Relaxed structures: FeTi2S4

Films of FeTi2S4 with (001) faces were cut to different thicknesses. Each has the bulk's composition, and bare surfaces. The in-plane lattice was held at the bulk's, and all atoms relaxed.

FeTi2S4 (C2/m), relaxed in LDA (GPAW):
{"group": "C2/m", "cell": {"a": 12.111, "b": 3.294, "c": 5.614, "beta": 116.89}, "sites": [["Fe", "2a", 0, 0, 0], ["S", "4i", 0.1092, 0, 0.4438], ["S", "4i", 0.1146, 0.5, 0.9554], ["Ti", "4i", 0.2438, 0.5, 0.7356]]}

FeTi2S4 (C2/m), relaxed in PBE (SIESTA):
{"group": "C2/m", "cell": {"a": 12.467, "b": 3.38, "c": 5.831, "beta": 117.27}, "sites": [["Fe", "2a", 0, 0, 0], ["S", "4i", 0.1122, 0, 0.4419], ["S", "4i", 0.1175, 0.5, 0.9583], ["Ti", "4i", 0.2431, 0.5, 0.7325]]}

The (001) surface of FeTi2S4 (C2/m), 5.0 Å film, relaxed in LDA (GPAW) (doubtful):
7
Lattice="3.2932 0 0 -1.6466 6.055 0 0 0 17.452" pbc="T T F"
S 0 3.045 6.525
Ti 0 4.83 7.802
S 1.647 1.092 8.145
Fe 0 2.54 8.726
S 1.647 3.988 9.307
Ti 0 0.249 9.649
S 0 2.035 10.927

The (001) surface of FeTi2S4 (C2/m), 5.0 Å film, relaxed in PBE (SIESTA) (doubtful):
7
Lattice="3.3797 0 0 -1.6899 6.2367 0 0 0 17.452" pbc="T T F"
S 0 3.187 6.468
Ti 0 4.959 7.793
S 1.69 1.097 8.125
Fe 0 2.616 8.726
S 1.69 4.135 9.327
Ti 0 0.273 9.659
S 0 2.045 10.984

The (001) surface of FeTi2S4 (C2/m), 10.0 Å film, relaxed in LDA (GPAW) (doubtful):
14
Lattice="3.2932 0 0 -1.6466 6.055 0 0 0 22.464" pbc="T T F"
S 0 3.007 6.505
Ti 0 4.84 7.733
S 1.647 1.041 8.353
Fe 0 2.527 8.713
S 1.647 3.992 9.098
Ti 0 0.13 10.044
S 0 2.31 10.95
S 0 5.309 11.514
Ti 1.647 1.434 12.42
S 1.647 3.628 13.366
Fe 0 5.092 13.751
S 0 0.523 14.111
Ti 0 2.779 14.731
S 0 4.612 15.959

The (001) surface of FeTi2S4 (C2/m), 10.0 Å film, relaxed in PBE (SIESTA) (doubtful):
14
Lattice="3.3797 0 0 -1.6899 6.2367 0 0 0 22.464" pbc="T T F"
S 0 3.141 6.361
Ti 0 4.948 7.657
S 1.69 1.028 8.27
Fe 0 2.583 8.623
S 1.69 4.109 9.048
Ti 0 0.129 10.022
S 0 2.338 10.934
S 0 5.51 11.53
Ti 1.69 1.482 12.442
S 1.69 3.739 13.416
Fe 0 5.265 13.841
S 0 0.583 14.194
Ti 0 2.9 14.807
S 0 4.707 16.103

The (001) surface of FeTi2S4 (C2/m), 15.0 Å film, relaxed in LDA (GPAW) (doubtful):
21
Lattice="3.2932 0 0 -1.6466 6.055 0 0 0 27.4761" pbc="T T F"
S 0 3.012 6.509
Ti 0 4.847 7.733
S 1.647 1.045 8.354
Fe 0 2.535 8.72
S 1.647 3.995 9.096
Ti 0 0.128 10.055
S 0 2.321 10.95
S 0 5.29 11.512
Ti 1.647 1.449 12.427
S 1.647 3.582 13.508
Fe 0 5.079 13.738
S 0 0.522 13.968
Ti 0 2.655 15.049
S 0 4.869 15.964
S 1.647 1.783 16.526
Ti 1.647 3.976 17.421
S 0 0.109 18.38
Fe 1.647 1.569 18.756
S 0 3.059 19.122
Ti 0 5.312 19.743
S 1.647 1.092 20.967

The (001) surface of FeTi2S4 (C2/m), 15.0 Å film, relaxed in PBE (SIESTA) (doubtful):
21
Lattice="3.3797 0 0 -1.6899 6.2367 0 0 0 27.4761" pbc="T T F"
S 0 3.11 6.278
Ti 0 4.923 7.566
S 1.69 1 8.188
Fe 0 2.558 8.541
S 1.69 4.084 8.957
Ti 0 0.094 9.946
S 0 2.32 10.85
S 0 5.465 11.446
Ti 1.69 1.474 12.365
S 1.69 3.659 13.511
Fe 0 5.232 13.738
S 0 0.568 13.965
Ti 0 2.753 15.111
S 0 4.999 16.03
S 1.69 1.907 16.626
Ti 1.69 4.133 17.53
S 0 0.143 18.519
Fe 1.69 1.669 18.935
S 0 3.227 19.288
Ti 0 5.541 19.91
S 1.69 1.117 21.198
